Relaxed structures: Sn4SiGe5

Biaxial strain was applied to Sn4SiGe5 in the (001) plane. Positive strain is tensile. Indices refer to the conventional cell of the ordered crystal (Imm2). The atoms and the rest of the lattice relaxed, so that the only stress is the imposed one.

Sn4SiGe5 (Imm2), relaxed in LDA (CP2K):
{"group": "Imm2", "cell": {"a": 4.176, "b": 4.181, "c": 29.613}, "sites": [["Ge", "2a", 0, 0, 0.0573], ["Ge", "2a", 0, 0, 0.2478], ["Ge", "2a", 0, 0, 0.4541], ["Ge", "2b", 0, 0.5, 0.6027], ["Ge", "2b", 0, 0.5, 0.793], ["Si", "2a", 0, 0, 0.6461], ["Sn", "2a", 0, 0, 0.8444], ["Sn", "2b", 0, 0.5, 0.0058], ["Sn", "2b", 0, 0.5, 0.1961], ["Sn", "2b", 0, 0.5, 0.4029]]}

Sn4SiGe5 (Imm2), -1.5% biaxial strain in the (001) plane, relaxed in r2SCAN (our DFT code):
{"group": "Imm2", "cell": {"a": 4.183, "b": 4.187, "c": 30.572}, "sites": [["Ge", "2a", 0, 0, 0.6028], ["Ge", "2a", 0, 0, 0.7925], ["Ge", "2b", 0, 0.5, 0.0577], ["Ge", "2b", 0, 0.5, 0.2476], ["Ge", "2b", 0, 0.5, 0.4544], ["Si", "2b", 0, 0.5, 0.6459], ["Sn", "2a", 0, 0, 0.0061], ["Sn", "2a", 0, 0, 0.1958], ["Sn", "2a", 0, 0, 0.4032], ["Sn", "2b", 0, 0.5, 0.844]]}

Sn4SiGe5 (Imm2), -1.5% biaxial strain in the (001) plane, relaxed in PBE (our DFT code):
{"group": "Imm2", "cell": {"a": 4.229, "b": 4.25, "c": 31.024}, "sites": [["Ge", "2a", 0, 0, 0.6032], ["Ge", "2a", 0, 0, 0.7923], ["Ge", "2b", 0, 0.5, 0.058], ["Ge", "2b", 0, 0.5, 0.2472], ["Ge", "2b", 0, 0.5, 0.4544], ["Si", "2b", 0, 0.5, 0.6458], ["Sn", "2a", 0, 0, 0.0065], ["Sn", "2a", 0, 0, 0.1955], ["Sn", "2a", 0, 0, 0.4035], ["Sn", "2b", 0, 0.5, 0.8436]]}

Sn4SiGe5 (Imm2), -1.5% biaxial strain in the (001) plane, relaxed in LDA (CP2K):
{"group": "Imm2", "cell": {"a": 4.114, "b": 4.118, "c": 29.975}, "sites": [["Ge", "2a", 0, 0, 0.0573], ["Ge", "2a", 0, 0, 0.2479], ["Ge", "2a", 0, 0, 0.4541], ["Ge", "2b", 0, 0.5, 0.6026], ["Ge", "2b", 0, 0.5, 0.7929], ["Si", "2a", 0, 0, 0.6461], ["Sn", "2a", 0, 0, 0.8444], ["Sn", "2b", 0, 0.5, 0.0057], ["Sn", "2b", 0, 0.5, 0.1961], ["Sn", "2b", 0, 0.5, 0.4029]]}

Sn4SiGe5 (Imm2), +1.5% biaxial strain in the (001) plane, relaxed in r2SCAN (our DFT code):
{"group": "Imm2", "cell": {"a": 4.31, "b": 4.314, "c": 29.831}, "sites": [["Ge", "2a", 0, 0, 0.6028], ["Ge", "2a", 0, 0, 0.7925], ["Ge", "2b", 0, 0.5, 0.0577], ["Ge", "2b", 0, 0.5, 0.2475], ["Ge", "2b", 0, 0.5, 0.4544], ["Si", "2b", 0, 0.5, 0.646], ["Sn", "2a", 0, 0, 0.0061], ["Sn", "2a", 0, 0, 0.1957], ["Sn", "2a", 0, 0, 0.4032], ["Sn", "2b", 0, 0.5, 0.844]]}

Sn4SiGe5 (Imm2), +1.5% biaxial strain in the (001) plane, relaxed in PBE (our DFT code):
{"group": "Imm2", "cell": {"a": 4.358, "b": 4.38, "c": 30.232}, "sites": [["Ge", "2a", 0, 0, 0.6032], ["Ge", "2a", 0, 0, 0.7924], ["Ge", "2b", 0, 0.5, 0.0579], ["Ge", "2b", 0, 0.5, 0.2471], ["Ge", "2b", 0, 0.5, 0.4544], ["Si", "2b", 0, 0.5, 0.6459], ["Sn", "2a", 0, 0, 0.0065], ["Sn", "2a", 0, 0, 0.1954], ["Sn", "2a", 0, 0, 0.4034], ["Sn", "2b", 0, 0.5, 0.8437]]}

Sn4SiGe5 (Imm2), +1.5% biaxial strain in the (001) plane, relaxed in LDA (CP2K):
{"group": "Imm2", "cell": {"a": 4.239, "b": 4.244, "c": 29.244}, "sites": [["Ge", "2a", 0, 0, 0.0574], ["Ge", "2a", 0, 0, 0.2477], ["Ge", "2a", 0, 0, 0.4541], ["Ge", "2b", 0, 0.5, 0.6027], ["Ge", "2b", 0, 0.5, 0.7929], ["Si", "2a", 0, 0, 0.6461], ["Sn", "2a", 0, 0, 0.8444], ["Sn", "2b", 0, 0.5, 0.0059], ["Sn", "2b", 0, 0.5, 0.196], ["Sn", "2b", 0, 0.5, 0.4028]]}

Sn4SiGe5 (Imm2), +3% biaxial strain in the (001) plane, relaxed in r2SCAN (our DFT code):
{"group": "Imm2", "cell": {"a": 4.374, "b": 4.378, "c": 29.457}, "sites": [["Ge", "2a", 0, 0, 0.0577], ["Ge", "2a", 0, 0, 0.2474], ["Ge", "2a", 0, 0, 0.4545], ["Ge", "2b", 0, 0.5, 0.6028], ["Ge", "2b", 0, 0.5, 0.7926], ["Si", "2a", 0, 0, 0.646], ["Sn", "2a", 0, 0, 0.844], ["Sn", "2b", 0, 0.5, 0.0062], ["Sn", "2b", 0, 0.5, 0.1957], ["Sn", "2b", 0, 0.5, 0.4032]]}

Sn4SiGe5 (Imm2), +3% biaxial strain in the (001) plane, relaxed in PBE (our DFT code):
{"group": "Imm2", "cell": {"a": 4.422, "b": 4.444, "c": 29.838}, "sites": [["Ge", "2a", 0, 0, 0.6032], ["Ge", "2a", 0, 0, 0.7924], ["Ge", "2b", 0, 0.5, 0.058], ["Ge", "2b", 0, 0.5, 0.247], ["Ge", "2b", 0, 0.5, 0.4545], ["Si", "2b", 0, 0.5, 0.6459], ["Sn", "2a", 0, 0, 0.0066], ["Sn", "2a", 0, 0, 0.1954], ["Sn", "2a", 0, 0, 0.4033], ["Sn", "2b", 0, 0.5, 0.8437]]}

Sn4SiGe5 (Imm2), +3% biaxial strain in the (001) plane, relaxed in LDA (CP2K):
{"group": "Imm2", "cell": {"a": 4.301, "b": 4.306, "c": 28.863}, "sites": [["Ge", "2a", 0, 0, 0.6027], ["Ge", "2a", 0, 0, 0.7929], ["Ge", "2b", 0, 0.5, 0.0574], ["Ge", "2b", 0, 0.5, 0.2476], ["Ge", "2b", 0, 0.5, 0.4542], ["Si", "2b", 0, 0.5, 0.6461], ["Sn", "2a", 0, 0, 0.006], ["Sn", "2a", 0, 0, 0.1959], ["Sn", "2a", 0, 0, 0.4028], ["Sn", "2b", 0, 0.5, 0.8444]]}

Sn4SiGe5 (Imm2), +3% biaxial strain in the (001) plane, other dimensions held, relaxed in r2SCAN (our DFT code):
{"group": "Imm2", "cell": {"a": 4.374, "b": 4.378, "c": 30.203}, "sites": [["Ge", "2a", 0, 0, 0.0575], ["Ge", "2a", 0, 0, 0.2474], ["Ge", "2a", 0, 0, 0.4544], ["Ge", "2b", 0, 0.5, 0.6028], ["Ge", "2b", 0, 0.5, 0.7927], ["Si", "2a", 0, 0, 0.6461], ["Sn", "2a", 0, 0, 0.8441], ["Sn", "2b", 0, 0.5, 0.0061], ["Sn", "2b", 0, 0.5, 0.1958], ["Sn", "2b", 0, 0.5, 0.4032]]}

Sn4SiGe5 (Imm2), +3% biaxial strain in the (001) plane, other dimensions held, relaxed in PBE (our DFT code):
{"group": "Imm2", "cell": {"a": 4.422, "b": 4.444, "c": 30.623}, "sites": [["Ge", "2a", 0, 0, 0.0578], ["Ge", "2a", 0, 0, 0.247], ["Ge", "2a", 0, 0, 0.4544], ["Ge", "2b", 0, 0.5, 0.6032], ["Ge", "2b", 0, 0.5, 0.7925], ["Si", "2a", 0, 0, 0.646], ["Sn", "2a", 0, 0, 0.8438], ["Sn", "2b", 0, 0.5, 0.0065], ["Sn", "2b", 0, 0.5, 0.1955], ["Sn", "2b", 0, 0.5, 0.4034]]}

Sn4SiGe5 (Imm2), +3% biaxial strain in the (001) plane, other dimensions held, relaxed in LDA (CP2K):
{"group": "Imm2", "cell": {"a": 4.301, "b": 4.306, "c": 29.612}, "sites": [["Ge", "2a", 0, 0, 0.6027], ["Ge", "2a", 0, 0, 0.7931], ["Ge", "2b", 0, 0.5, 0.0572], ["Ge", "2b", 0, 0.5, 0.2476], ["Ge", "2b", 0, 0.5, 0.4541], ["Si", "2b", 0, 0.5, 0.6462], ["Sn", "2a", 0, 0, 0.0058], ["Sn", "2a", 0, 0, 0.196], ["Sn", "2a", 0, 0, 0.4028], ["Sn", "2b", 0, 0.5, 0.8445]]}
